Relaxed structures: CoNi2Si6

The amount of Fe in CoNi2Si6 was varied, by putting it in place of one Ni atom in cells of 36 and 18 atoms. In each cell the atoms and the lattice relaxed.

CoNi2Si6 (P-3m1), relaxed in MS2 (VASP):
{"group": "P-3m1", "cell": {"a": 3.781, "c": 9.243}, "sites": [["Co", "1a", 0, 0, 0], ["Ni", "2d", "1/3", "2/3", 0.3343], ["Si", "2c", 0, 0, 0.245], ["Si", "2d", "1/3", "2/3", 0.0789], ["Si", "2d", "1/3", "2/3", 0.585]]}

Fe substituting for Ni in CoNi2Si6 (P-3m1), 12.5% Fe, relaxed in PBEsol (VASP):
{"group": "P3m1", "cell": {"a": 7.555, "c": 9.249}, "sites": [["Co", "1c", "2/3", "1/3", 0.997], ["Co", "3d", 0.1674, 0.3349, 0.0018], ["Fe", "1a", 0, 0, 0.665], ["Ni", "1b", "1/3", "2/3", 0.3367], ["Ni", "3d", 0.3353, 0.1677, 0.3324], ["Ni", "3d", 0.5, 0, 0.6662], ["Si", "1a", 0, 0, 0.4183], ["Si", "1a", 0, 0, 0.917], ["Si", "1b", "1/3", "2/3", 0.0811], ["Si", "1b", "1/3", "2/3", 0.5879], ["Si", "1c", "2/3", "1/3", 0.2421], ["Si", "1c", "2/3", "1/3", 0.7521], ["Si", "3d", 0.0015, 0.5007, 0.9193], ["Si", "3d", 0.1637, 0.3275, 0.7544], ["Si", "3d", 0.1664, 0.3328, 0.2465], ["Si", "3d", 0.3283, 0.1641, 0.5859], ["Si", "3d", 0.3333, 0.1666, 0.0773], ["Si", "3d", 0.5008, 0.0015, 0.4172]]}

Fe substituting for Ni in CoNi2Si6 (P-3m1), 25% Fe, relaxed in PBEsol (VASP):
18
Lattice="3.7677 0 0 -1.8839 3.2629 0 0 0 18.5816" pbc="T T T"
Si 0 2.175 0.746
Si 0 0 2.293
Ni 0 2.175 3.069
Si 1.884 1.088 3.917
Si 0 2.175 5.463
Fe 1.884 1.088 6.18
Si 0 0 6.991
Si 1.884 1.088 8.483
Co 0 0 9.322
Si 0 2.175 10.003
Si 0 0 11.555
Ni 0 2.175 12.406
Si 1.884 1.088 13.152
Si 0 2.175 14.72
Ni 1.884 1.088 15.48
Si 0 0 16.318
Si 1.884 1.088 17.853
Co 0 0 18.575

Fe substituting for Ni in CoNi2Si6 (P-3m1), 25% Fe, relaxed in MS2 (VASP):
18
Lattice="3.7642 0 0 -1.8821 3.2599 0 0 0 18.6138" pbc="T T T"
Si 0 2.173 0.748
Si 0 0 2.292
Ni 0 2.173 3.069
Si 1.882 1.087 3.925
Si 0 2.173 5.46
Fe 1.882 1.087 6.187
Si 0 0 7.011
Si 1.882 1.087 8.489
Co 0 0 9.344
Si 0 2.173 10.031
Si 0 0 11.578
Ni 0 2.173 12.433
Si 1.882 1.087 13.179
Si 0 2.173 14.746
Ni 1.882 1.087 15.508
Si 0 0 16.348
Si 1.882 1.087 17.878
Co 0 0 18.605
